Computed properties of UNi2P2O10 (P-1)

This crystal was modelled from UCu2P2O10 (C2/m) by replacing Cu by Ni.

Structure relaxed by PBEsol in a DFT program. Relaxed separately: the hybrid HSE06.

Computing times, on virtual CPUs of a shared AMD EPYC server
Method | k-points | One run
PBEsol | 5×5×5 | 3.4 min on 2 CPUs
r2SCAN | 5×5×5 | 2.1 min on 4 CPUs
HSE06 | 3×3×3 | 2.1 min on 8 CPUs
HISS | 3×3×3 | 2.5 min on 8 CPUs
One run is the wall time to compute the 15-atom cell from scratch, at fixed geometry with those k-points, plus any analysis of its bands, orbitals and charges, which differs between methods. Semilocal runs correct the energies, forces and stresses of HSE06 and HISS for a coarse k-mesh, and a single run's time leaves them out.

To within 0.02 Å, the relaxed crystal has the higher symmetry C2/m. In a test of crystals so near a higher symmetry, about one in twenty had stopped over 1 meV per atom short of its minimum. The formation energy's elemental references include orthorhombic P. Spin-orbit coupling is strong in a 5f shell, and a method leaves it out unless its name or settings say otherwise. Spin-orbit coupling splits 5f bands by about 1 eV, so the gaps, masses and densities of states of a method without it are rough. PBEsol: Without a Hubbard U, the 5f levels lie too near the Fermi level, and PBEsol's volumes for magnetic 5f compounds are typically 4 to 5% below the measured ones. HSE06: A partly filled 5f shell can settle in one of several states, which need not be the lowest, nor the same in every cell. The HSE06 k-mesh is coarse, which can put its gap about 0.05 eV off. Bulk UNi2P2O10 was computed with one antiparallel order, which can lower its symmetry. At its relaxed geometry under PBEsol, the parallel order ends within 15 meV per magnetic atom, so the true order is left open.

Property | PBEsol | HSE06
Band gap (eV) | 0.73 | 3.73
Formation energy (eV/atom) | −2.086 | −2.453
Volume per atom (Å³) | 12.20 | 12.53
Bulk modulus (GPa) | 101 | n/a

In PBEsol the gap is direct; the valence edge is mainly Ni d and O p; the conduction edge is mainly U f. The hybrid HISS in a DFT program disagrees on the band gap, giving 4.87 eV.

At 0 K, PBEsol finds no imaginary vibration at the zone centre.

The crystal is triclinic (P-1). Its primitive cell in POSCAR format:
UNi2P2O10
1.0
-0.0517 5.0959 -0.0002
0.0003 0.0004 -5.5721
-6.414 -2.9417 2.7858
O P Ni U
10 2 2 1
Direct
0.1785 0.7152 0.4303
0.816 0.3376 0.124
0.8215 0.2848 0.5697
0.816 0.7867 0.1242
0.6762 0.8678 0.7357
0.3238 0.1322 0.2643
0.3596 0.3219 0.6437
0.184 0.6624 0.876
0.184 0.2133 0.8758
0.6404 0.6781 0.3563
0.8662 0.6316 0.263
0.1338 0.3684 0.737
0.5 0 0.5
0.5 0.5 0.5
0 0 0